Relaxed structures from a DFT study of Ge on Ga's site in GaP (F-43m)

They can include metastable forms and reference structures, such as a clean host or a free molecule. Learned potentials proposed many of the starting structures, and made any amorphous part.

A periodic cell (Ga26GeP27, charge -1), relaxed in DD-RSH-CAM:
54
Lattice="-8.178 0 8.178 0 8.178 8.178 -8.178 8.178 0" pbc="T T T"
Ga -2.632 2.636 0.016
Ge -7.882 7.835 0.296
Ga -5.496 2.812 2.683
P -4.105 4.13 4.073
P -6.845 6.858 4.055
P -9.573 9.574 4.08
Ga -5.479 5.498 5.423
Ga -8.199 8.213 5.439
Ga -8.164 2.637 5.546
Ga -2.723 2.782 5.451
Ga -2.633 8.18 5.546
P -6.813 4.117 6.805
P -9.547 6.835 6.809
P -4.105 6.826 6.817
P -12.27 9.577 6.783
P -6.828 9.561 6.817
P -9.542 12.337 6.816
Ga -5.443 2.768 8.168
Ga -8.181 5.471 8.174
Ga -2.774 5.465 8.213
Ga -10.915 8.214 8.157
Ga -5.461 8.196 8.182
Ga -8.189 10.947 8.167
P -9.548 4.116 9.543
P -6.811 6.819 9.546
P -12.296 6.856 9.512
P -9.539 9.562 9.53
P -4.125 9.585 9.547
P -6.854 12.367 9.501
P -14.947 9.667 9.578
P -12.26 12.246 9.558
P -9.742 14.992 9.659
Ga -8.184 2.764 10.909
Ga -10.929 5.497 10.879
Ga -13.619 8.237 10.912
Ga -8.174 8.197 10.897
Ga -2.827 8.208 10.948
Ga -10.89 10.905 10.937
Ga -13.629 13.619 10.908
Ga -8.255 13.659 10.915
P -6.809 9.585 12.233
P -9.537 6.825 12.254
P -12.204 9.52 12.33
P -14.978 12.244 12.278
P -9.509 12.214 12.335
P -12.265 14.967 12.271
Ga -5.407 8.212 13.532
Ga -8.142 5.468 13.589
Ga -13.598 10.902 13.646
Ga -10.896 13.607 13.637
P -14.869 14.997 14.8
P -12.197 12.211 15.024
P -9.341 9.349 15.195
Ga -13.613 13.655 16.281

A periodic cell (Ga26GeP27, net moment 1 μB), relaxed in DD-RSH-CAM:
54
Lattice="-8.178 0 8.178 0 8.178 8.178 -8.178 8.178 0" pbc="T T T"
Ga -2.713 2.711 0.021
Ga -5.46 2.749 2.715
Ga -0.019 2.724 2.723
Ga -8.193 5.46 2.732
Ga -5.458 8.17 2.718
Ga -2.768 0.01 2.76
P -4.091 4.101 4.088
P -6.823 6.821 4.09
P -9.55 9.546 4.097
Ga -5.418 0.011 5.411
Ga -8.158 2.708 5.466
Ga -2.72 2.748 5.456
Ga -5.456 5.46 5.451
Ga -8.183 8.187 5.456
Ga -2.709 8.165 5.467
P -6.818 4.097 6.816
P -9.547 6.814 6.809
P -4.094 6.82 6.819
P -12.257 9.548 6.804
P -6.816 9.55 6.814
P -9.536 12.294 6.821
Ga -5.453 2.724 8.158
Ga -13.621 5.458 8.163
Ga -8.178 5.465 8.175
Ga -2.744 5.456 8.191
Ga -10.899 8.188 8.172
Ga -5.459 8.185 8.18
Ga -8.18 10.916 8.176
Ge -8.148 16.26 8.206
P -9.537 4.099 9.537
P -12.263 6.82 9.532
P -6.812 6.815 9.546
P -4.101 9.547 9.545
P -15.004 9.553 9.527
P -9.541 9.551 9.54
P -12.272 12.251 9.54
P -6.824 12.293 9.532
P -9.624 15.002 9.607
Ga -10.905 5.458 10.9
Ga -8.175 8.188 10.899
Ga -10.904 10.902 10.911
Ga -13.63 13.622 10.905
P -9.535 6.818 12.261
P -12.262 9.523 12.273
P -6.808 9.55 12.255
P -9.527 12.249 12.278
P -14.995 12.252 12.263
P -12.266 14.976 12.268
Ga -8.166 5.457 13.614
Ga -13.623 10.903 13.63
Ga -10.903 13.617 13.628
P -14.923 15.002 14.913
P -9.501 9.512 15.037
P -12.254 12.251 15.004
